Relaxed structures: K2NaCrH6

One point defect at a time was put into K2NaCrH6: H vacancy; K vacancy; Cr interstitial. The perfect cell has 30 atoms. Its lattice was held, and the atoms relaxed.

K2NaCrH6 (Fm-3m), spin-polarized, relaxed in PBEsol (GPAW):
{"group": "Fm-3m", "cell": {"a": 8.039}, "sites": [["Cr", "4b", 0, 0, 0.5], ["H", "24e", 0, 0, 0.284], ["K", "8c", 0.25, 0.25, 0.25], ["Na", "4a", 0, 0, 0]]}

A neutral H vacancy in K2NaCrH6 (Fm-3m), 30-atom cell, spin-polarized, relaxed in r2SCAN (VASP):
29
Lattice="0 -4.0465 -4.0465 0 -4.0465 4.0465 -12.1394 0 4.0465" pbc="T T T"
H -4.021 -4.046 -2.301
H -4.021 -6.348 0
Cr -8.04 -4.046 0
H -6.236 -4.046 0
Na -4.046 -4.046 0
H -1.736 -4.046 0
H -4.021 -1.745 0
H -8.187 -4.046 1.76
K -10.104 -6.07 2.023
K -6.07 -6.07 2.023
K -2.04 -6.07 2.023
K -10.104 -2.023 2.023
K -6.07 -2.023 2.023
K -2.04 -2.023 2.023
H -12.11 -4.046 2.29
H -4.021 -4.046 2.301
H -8.187 -6.333 4.046
H -12.11 -5.803 4.046
Cr -12.127 -4.046 4.046
H -10.391 -4.046 4.046
Na -8.09 -4.046 4.046
H -5.782 -4.046 4.046
Cr -4.032 -4.046 4.046
H -2.285 -4.046 4.046
Na -0.07 -4.046 4.046
H -12.11 -2.29 4.046
H -8.187 -1.76 4.046
H -12.11 -4.046 5.803
H -8.187 -4.046 6.333

A neutral H vacancy in K2NaCrH6 (Fm-3m), 30-atom cell, spin-polarized, relaxed in PBEsol (GPAW):
29
Lattice="0 -4.0195 -4.0195 0 -4.0195 4.0195 -12.0586 0 4.0195" pbc="T T T"
H -3.995 -4.02 -2.286
H -3.995 -6.305 0
Cr -7.982 -4.02 0
H -6.206 -4.02 0
Na -4.013 -4.02 0
H -1.724 -4.02 0
H -3.995 -1.734 0
H -8.136 -4.02 1.743
K -10.041 -6.029 2.01
K -6.027 -6.029 2.01
K -2.022 -6.029 2.01
K -10.041 -2.01 2.01
K -6.027 -2.01 2.01
K -2.022 -2.01 2.01
H -12.025 -4.02 2.277
H -3.995 -4.02 2.286
H -8.136 -6.296 4.02
H -12.025 -5.762 4.02
Cr -12.046 -4.02 4.02
H -10.32 -4.02 4.02
Na -8.038 -4.02 4.02
H -5.745 -4.02 4.02
Cr -4.007 -4.02 4.02
H -2.274 -4.02 4.02
Na -0.067 -4.02 4.02
H -12.025 -2.277 4.02
H -8.136 -1.743 4.02
H -12.025 -4.02 5.762
H -8.136 -4.02 6.296

A neutral Cr interstitial in K2NaCrH6 (Fm-3m), 30-atom cell, spin-polarized, relaxed in r2SCAN (VASP):
31
Lattice="0 -4.0465 -4.0465 0 -4.0465 4.0465 -12.1394 0 4.0465" pbc="T T T"
H -3.997 -4.082 -2.318
H -0.184 -4.023 -1.79
H -3.989 -6.341 -0.065
H -0.188 -2.294 -0.065
H -0.176 -5.813 -0.006
H -9.947 -4.073 0.027
H -6.37 -4.073 0.027
H -1.891 -4.057 -0.031
Cr -0.165 -4.054 -0.031
Na -4.049 -4.045 -0.03
H -4.001 -1.766 -0.006
Cr -8.158 -4.065 0.052
H -0.18 -4.082 1.729
H -8.158 -4.18 1.91
K -10.823 -6.069 1.967
K -5.494 -6.069 1.967
K -2.026 -6.075 1.991
K -10.254 -2.029 2.007
K -6.062 -2.029 2.007
K -2.151 -2.028 1.991
Cr -8.158 -6.022 2.164
H -3.993 -4.023 2.256
H -8.158 -6.244 4.004
H -10.54 -4.05 4.022
H -5.776 -4.05 4.022
Cr -4.012 -4.054 4.015
H -2.286 -4.057 4.016
Na -0.128 -4.045 4.017
Na -8.158 -3.992 4.121
H -8.158 -1.838 4.342
H -8.158 -3.842 6.316

A neutral Cr interstitial in K2NaCrH6 (Fm-3m), 30-atom cell, spin-polarized, relaxed in PBEsol (GPAW):
31
Lattice="0 -4.0195 -4.0195 0 -4.0195 4.0195 -12.0586 0 4.0195" pbc="T T T"
H -3.956 -4.049 -2.319
H -0.206 -3.984 -1.77
H -3.944 -6.303 -0.074
H -0.206 -2.283 -0.074
H -0.193 -5.754 -0.009
H -9.869 -4.061 0.049
H -6.339 -4.061 0.049
Na -4.047 -4.006 -0.04
H -1.888 -4.024 -0.033
Cr -0.174 -4.019 -0.036
H -3.956 -1.735 -0.009
Cr -8.104 -4.044 0.068
H -0.193 -4.049 1.701
K -10.742 -6.01 1.944
K -5.466 -6.01 1.944
H -8.104 -4.229 1.872
K -2.014 -6.027 1.973
K -10.166 -2.012 1.989
K -6.042 -2.012 1.989
K -2.135 -2.007 1.973
Cr -8.104 -6.029 2.17
H -3.943 -3.984 2.249
H -8.104 -6.243 3.972
H -10.494 -4.021 3.986
H -5.714 -4.021 3.986
Cr -3.976 -4.019 3.984
H -2.261 -4.024 3.987
Na -0.102 -4.006 3.979
Na -8.104 -3.963 4.082
H -8.104 -1.801 4.373
H -8.104 -3.826 6.311
